Crystal record: SrYRu2Ge2 (P4mm)

SrYRu2Ge2 was modelled from SrCaRu2Ge2 (P4mm) by replacing Ca by Y.

Structure relaxed by r2SCAN in our DFT code. Relaxed separately: PBEsol (our DFT code).

Computing times, on virtual CPUs of a shared AMD EPYC server
Method | k-points | One run
r2SCAN (our DFT code) | 8×8×5 | 52 s on 1 CPU
PBEsol (our DFT code) | 8×8×5 | 25 s on 1 CPU
LAK (VASP) | 8×8×5 | not given
MS0 (VASP) | 8×8×5 | not given
HSE06 (our DFT code) | 7×7×4 | 49 s on 4 CPUs
One run is the wall time to compute the 6-atom cell from scratch, at fixed geometry with those k-points, plus any analysis of its bands, orbitals and charges, which differs between methods.

The plasma energy is the unscreened one, from the bands' slopes on the Fermi surface, which was sampled on a fine grid of its own, and not on the k-mesh. It is not the plasmon's energy, which is shifted by transitions between bands. Among metals that have been measured, Drude fits to optical data mostly come within 10% of such values for simple and noble metals. They are up to about 40% lower for transition metals and their compounds, and lower still for strongly correlated ones. The mean over directions is a root mean square. The resistivity is only the part that phonons cause in a perfect, ordered crystal, by the Boltzmann equation with harmonic phonons and no thermal expansion. In tests, half of 74 compounds measured 1.1 to 2 times r2SCAN's value, or 1.2 to 2.1 times PBEsol's, in part from their defects. A quarter measured more, carbides often several times as much, and a few about a third less than was computed. With a mean free path under about 3 nm a real metal's resistivity begins to saturate. That is left out, and may be why PBEsol puts titanium's and vanadium's about 25% high. Vanadium's is 60% high in r2SCAN, which makes its coupling too strong. The mean over directions is the inverse of the mean conductivity, and is near a polycrystal's value.

{"space_group": "P4mm (No. 99)", "abc_angstrom": [4.316, 4.316, 7.021], "angles": [90, 90, 90], "sites": [["Y", "1b", 0.5, 0.5, 0.39], ["Ge", "1a", 0, 0, 0.4827], ["Ge", "1b", 0.5, 0.5, 0.8448], ["Sr", "1a", 0, 0, 0.002], ["Ru", "2c", 0, 0.5, 0.6617]]}

Property | r2SCAN | PBEsol
Formation energy (eV/atom) | −0.618 | −0.570
Volume per atom (Å³) | 21.80 | 21.21
Resistivity from phonons at 300 K (mean over directions), in μΩ cm | 95.5 | 85.7
Drude plasma energy (mean over directions), in eV | 2.37 | 2.49

It has no band gap in r2SCAN. It has none in HSE06 either.

At 0 K, r2SCAN finds no imaginary vibration in a supercell of 108 atoms.